Relaxed structures: Si4GeSn3

Shear strain was applied to Si4GeSn3 between [001] and [010]. The strain is the decrease of the right angle between them, in hundredths of a radian. Indices refer to the conventional cell of the ordered crystal (P2). On the tetragonal axes of the simpler crystal in which Ge and Sn aren't told apart, [001] is of the type <100> and [010] is of the type <100>. Only the atoms relaxed in the strained cells.

Si4GeSn3 (P2), relaxed in TPSS (VASP):
{"group": "P2", "cell": {"a": 5.894, "b": 5.959, "c": 5.913, "beta": 90.42}, "sites": [["Ge", "1a", 0, 0.9776, 0], ["Si", "1b", 0, 0.5263, 0.5], ["Si", "1d", 0.5, 0.9752, 0.5], ["Si", "2e", 0.2413, 0.757, 0.2658], ["Sn", "1c", 0.5, 0.5244, 0], ["Sn", "2e", 0.2428, 0.2412, 0.7369]]}

Si4GeSn3 (P2), +0.75% shear strain between [001] and [010], relaxed in PBEsol (VASP):
8
Lattice="-0.0403 -0.0002 -5.8481 -0.0221 -5.9017 0 -5.8612 -0.022 -0.0001" pbc="T T T"
Si -2.979 -2.816 -5.846
Ge -0.045 -0.132 -5.844
Sn -4.367 -4.495 -4.436
Si -1.585 -1.44 -4.439
Sn -5.887 -2.825 -2.917
Si -2.954 -0.153 -2.923
Sn -1.57 -4.486 -1.428
Si -4.326 -1.446 -1.408

Si4GeSn3 (P2), +0.75% shear strain between [001] and [010], relaxed in TPSS (VASP):
8
Lattice="-0.0419 -0.0002 -5.894 -0.0223 -5.9585 0 -5.9129 -0.0222 -0.0013" pbc="T T T"
Si -3.006 -2.834 -5.893
Ge -0.046 -0.134 -5.89
Sn -4.406 -4.537 -4.472
Si -1.608 -1.456 -4.471
Sn -5.94 -2.856 -2.941
Si -2.981 -0.159 -2.947
Sn -1.584 -4.528 -1.439
Si -4.356 -1.462 -1.422

Si4GeSn3 (P2), +0.75% shear strain between [001] and [010], relaxed in LDA (CP2K):
8
Lattice="-0.0347 -0.0001 -5.7833 -0.0219 -5.8181 0 -5.7909 -0.0217 0.005" pbc="T T T"
Si -2.938 -2.786 -5.778
Ge -0.038 -0.121 -5.78
Sn -4.319 -4.426 -4.38
Si -1.555 -1.42 -4.384
Sn -5.815 -2.803 -2.881
Si -2.916 -0.14 -2.888
Sn -1.542 -4.417 -1.411
Si -4.28 -1.428 -1.393

Si4GeSn3 (P2), +1.5% shear strain between [001] and [010], relaxed in PBEsol (VASP):
8
Lattice="-0.0403 -0.0003 -5.8481 -0.0443 -5.9017 0 -5.8612 -0.044 -0.0001" pbc="T T T"
Si -2.987 -2.827 -5.844
Ge -0.049 -0.132 -5.841
Sn -4.385 -4.511 -4.444
Si -1.59 -1.448 -4.438
Sn -5.894 -2.847 -2.91
Si -2.957 -0.164 -2.923
Sn -1.587 -4.492 -1.435
Si -4.331 -1.46 -1.407

Si4GeSn3 (P2), +1.5% shear strain between [001] and [010], relaxed in TPSS (VASP):
8
Lattice="-0.0419 -0.0003 -5.894 -0.0447 -5.9585 0 -5.9129 -0.0444 -0.0013" pbc="T T T"
Si -3.014 -2.845 -5.89
Ge -0.05 -0.134 -5.887
Sn -4.424 -4.552 -4.479
Si -1.613 -1.463 -4.47
Sn -5.947 -2.879 -2.934
Si -2.984 -0.17 -2.947
Sn -1.602 -4.535 -1.446
Si -4.361 -1.477 -1.421

Si4GeSn3 (P2), +1.5% shear strain between [001] and [010], relaxed in LDA (CP2K):
8
Lattice="-0.0347 -0.0003 -5.7833 -0.0437 -5.8181 0 -5.7909 -0.0433 0.005" pbc="T T T"
Si -2.947 -2.797 -5.776
Ge -0.041 -0.121 -5.777
Sn -4.336 -4.442 -4.387
Si -1.56 -1.428 -4.384
Sn -5.823 -2.825 -2.874
Si -2.918 -0.151 -2.888
Sn -1.559 -4.423 -1.418
Si -4.285 -1.442 -1.393

Si4GeSn3 (P2), +2.25% shear strain between [001] and [010], relaxed in PBEsol (VASP):
8
Lattice="-0.0403 -0.0005 -5.8481 -0.0664 -5.9017 0 -5.8612 -0.0659 -0.0001" pbc="T T T"
Si -2.994 -2.838 -5.842
Ge -0.053 -0.132 -5.837
Sn -4.402 -4.526 -4.452
Si -1.594 -1.456 -4.436
Sn -5.9 -2.87 -2.903
Si -2.961 -0.175 -2.922
Sn -1.605 -4.499 -1.443
Si -4.335 -1.474 -1.405

Si4GeSn3 (P2), +2.25% shear strain between [001] and [010], relaxed in TPSS (VASP):
8
Lattice="-0.0419 -0.0005 -5.894 -0.067 -5.9585 0 -5.9129 -0.0666 -0.0013" pbc="T T T"
Si -3.022 -2.856 -5.888
Ge -0.053 -0.134 -5.883
Sn -4.442 -4.568 -4.487
Si -1.617 -1.471 -4.468
Sn -5.953 -2.901 -2.927
Si -2.988 -0.181 -2.946
Sn -1.62 -4.542 -1.454
Si -4.366 -1.491 -1.42

Si4GeSn3 (P2), +2.25% shear strain between [001] and [010], relaxed in LDA (CP2K):
8
Lattice="-0.0347 -0.0004 -5.7833 -0.0656 -5.8181 0.0001 -5.7909 -0.065 0.005" pbc="T T T"
Si -2.955 -2.808 -5.774
Ge -0.044 -0.121 -5.774
Sn -4.353 -4.457 -4.393
Si -1.564 -1.435 -4.384
Sn -5.831 -2.847 -2.868
Si -2.921 -0.162 -2.887
Sn -1.577 -4.43 -1.424
Si -4.29 -1.457 -1.393
